Trigonal KEuPt2As2 from first principles

The starting structure is that of SrPtAs (P6_3/mmc), with Sr replaced by equal parts of K and Eu in one ordered arrangement.

VASP relaxed the cell in PBEsol, with PBE PAW potentials (K_sv, As, Eu, Pt), a 500 eV cutoff, Gaussian smearing of 0.1 eV. A copy was also relaxed with the machine-learned potential PET-OMat-S.

Computing times, on virtual CPUs of a shared server
Method | k-points | One run
PBEsol (VASP) | 9×9×4 | 5.8 min on 12 CPUs
PET-OMat-S | n/a | under 1 s on 1 CPU
One run is the wall time to compute the 6-atom cell from scratch, at fixed geometry with those k-points, plus any analysis of its bands, orbitals and charges, which differs between methods.

The density of states is a broadened average over interpolated bands, and can be 20% or more from the value at the Fermi level itself. The orbitals' densities at the program's own Fermi level add up to more than the PBEsol density of states. Two such values in three are over 10% too low, and some by half. PBEsol: Without U the 4f levels lie too near the Fermi level. The spins were started parallel, and another order may lie lower.

The crystal is trigonal (P-3m1). Its primitive cell in JSON:
{"lattice_angstrom": [[4.196, 0.0, 0.0], [-2.098, 3.6338, 0.0], [0.0, 0.0, 9.2886]], "species": ["K", "As", "As", "Eu", "Pt", "Pt"], "fractional": [[0.0, 0.0, 0.0], [0.3333, 0.6667, 0.7274], [0.6667, 0.3333, 0.2726], [0.0, 0.0, 0.5], [0.3333, 0.6667, 0.2821], [0.6667, 0.3333, 0.7179]]}

Formation energy (eV/atom): PBEsol gives −0.749, PET-OMat-S gives −0.766
Spin moment per atom (μB): PBEsol gives 1.07
Volume per atom (Å³): PBEsol gives 23.60, PET-OMat-S gives 24.95
Bulk modulus (GPa): PET-OMat-S gives 50
Density of states at E_F (states/eV per atom): PBEsol gives 1.18

It has no band gap in PBEsol, and the states at the Fermi level are mainly Eu f and Pt d.

At 0 K, PET-OMat-S finds no imaginary vibration in a supercell of 24 atoms.